Orthorhombic CaTbFe from first principles

The starting structure is that of Ca2Cu (Pnma), with the Ca on one of its sites replaced by Tb, and Cu replaced by Fe.

VASP relaxed the atoms and the lattice in PBE, with PBE PAW potentials (Ca_pv, Fe_pv, Tb_3), a 520 eV cutoff, Gaussian smearing of 0.1 eV and 7×5×1 k-points along the computed cell's own vectors. The spins are collinear and spin–orbit coupling is left out, so no moment has an orbital part. An atom's moment is the part within a sphere round it, so the atoms' moments needn't add up to the cell's. In a test, such moments on V to Ni lay typically 0.2 to 0.4 μB from measured ordered moments. In a test, a search of spin orders like the one below ended with antiparallel spins for three in four known antiferromagnets, and with parallel ones for seven in eight ferromagnets.

Computing times, on virtual CPUs of a shared server
Method | k-points | Work | Runs | Total CPU time
PBE (VASP) | 7×5×1 | 1 cell of 24 atoms, relaxed | 8 | 11 h
A total includes any relaxation, mostly from another method's geometry, and further runs for band edges, spin states, other properties or references, whose cells and meshes can differ.

The 4f electrons of Tb are frozen in the core, as in Tb³⁺, so no computed moment includes theirs. By Hund's rules the free ion has 9 μB, from spin and orbit together, and a crystal's field can lower that. The PBE formation energy is against the pure elements, each relaxed by the same method, and has no fitted corrections. In a test on known compounds, such values lay typically 0.05 eV per atom from measured enthalpies, and over 0.18 in one case of ten.

The crystal is orthorhombic (Pnma). Its 24-atom cell in POSCAR format:
CaTbFe
1.0
0 -3.717 0
-5.8024 0 0
0 0 -30.2383
Ca Fe Tb
8 8 8
Direct
0.25 0.8872 0.585
0.75 0.1128 0.915
0.25 0.3872 0.665
0.75 0.6128 0.835
0.25 0.8872 0.085
0.75 0.1128 0.415
0.25 0.3872 0.165
0.75 0.6128 0.335
0.25 0.6128 0.7567
0.75 0.3872 0.7433
0.25 0.1128 0.9933
0.75 0.8872 0.5067
0.25 0.6128 0.2567
0.75 0.3872 0.2433
0.25 0.1128 0.4933
0.75 0.8872 0.0067
0.25 0.6207 0.9576
0.75 0.3793 0.5424
0.25 0.1207 0.7924
0.75 0.8793 0.7076
0.25 0.6207 0.4576
0.75 0.3793 0.0424
0.25 0.1207 0.2924
0.75 0.8793 0.2076

Spin moments in μB, without the 4f electrons of Tb, in the same order of atoms:
PBE: 0.06 −0.04 −0.06 −0.04 −0.06 0.04 0.06 0.04 1.78 1.76 1.78 −1.76 −1.78 −1.76 −1.78 1.76 −0.20 0.20 −0.20 −0.20 0.20 −0.20 0.20 0.20

Net spin moment of the 24-atom cell, without the 4f electrons of Tb: PBE gives 0.00 μB
Formation energy: PBE gives 0.094 eV/atom
Volume: PBE gives 27.17 Å³ per atom

In PBE the state given has antiparallel spins that cancel, and no gap or one of under 0.1 eV. Its spins started with sizes of 3 μB on Fe. The cell was doubled to hold this order. The crystal was first relaxed from a start with parallel spins, and two other patterns of signs were then tried at that geometry. The lower lay 5 meV per atom of Fe below the first state, so it was relaxed in its turn and is the one given. The first had parallel spins, with a net moment of 11.82 μB for this cell. So small a difference leaves the true order open. The relaxation kept the symmetry of the atoms and their starting spins. Any distortions of under 0.02 Å were then averaged out.

As the formation energy is positive, the crystal is unstable against its elements in this method.